Crystal record: HfZrNbNiSi4 (Pm)

This crystal was derived from Hf2TiNiSi4 (Pm; itself made from TiSi by substitution) by replacing Ti by Nb, then making a 1 + 1 superlattice of Hf and Zr (010) planes (on the ordered crystal's own axes).

The geometry is from PBE (VASP, 450 eV cutoff) under symmetry constraints. Single-point runs followed with r2SCAN (Quantum ESPRESSO). Values from the machine-learned potential PET-OMat-S follow a separate relaxation.

Computing times, on virtual CPUs of a shared server
Method | k-points | One run
PBE (VASP) | 10×8×6 | not given
r2SCAN (Quantum ESPRESSO) | 10×8×6 | 12 min on 16 CPUs
PET-OMat-S | n/a | under 1 s on 1 CPU
One run is the wall time to compute the 8-atom cell from scratch, at fixed geometry with those k-points, plus any analysis of its bands, orbitals and charges, which differs between methods.

The density of states is a broadened average over interpolated bands, and can be 20% or more from the value at the Fermi level itself. The properties listed below are for a state with no moment on Ni.

data_HfZrNbNiSi4
_symmetry_space_group_name_H-M 'Pm'
_symmetry_Int_Tables_number 6
_cell_length_a 5.136
_cell_length_b 3.767
_cell_length_c 6.606
_cell_angle_alpha 90
_cell_angle_beta 99.21
_cell_angle_gamma 90
loop_
_atom_site_label
_atom_site_fract_x
_atom_site_fract_y
_atom_site_fract_z
Si1 0.089 0.5 0.4271
Si2 0.7961 0 0.4761
Si3 0.7103 0 0.0558
Si4 0.4129 0.5 0.9843
Nb1 0.2047 0 0.1795
Ni1 0.5439 0.5 0.4005
Zr1 0.3559 0 0.6798
Hf1 0.8872 0.5 0.7969

Formation energy (eV/atom): PBE gives −0.562, PET-OMat-S gives −0.552
Volume per atom (Å³): PBE gives 15.77, PET-OMat-S gives 15.73
Bulk modulus (GPa): PET-OMat-S gives 148
Density of states within 0.4 eV of E_F (states/eV per atom): PBE gives 0.46, r2SCAN gives 0.42

It has no band gap in PBE.

At 0 K, PET-OMat-S finds no imaginary vibration in a supercell of 64 atoms.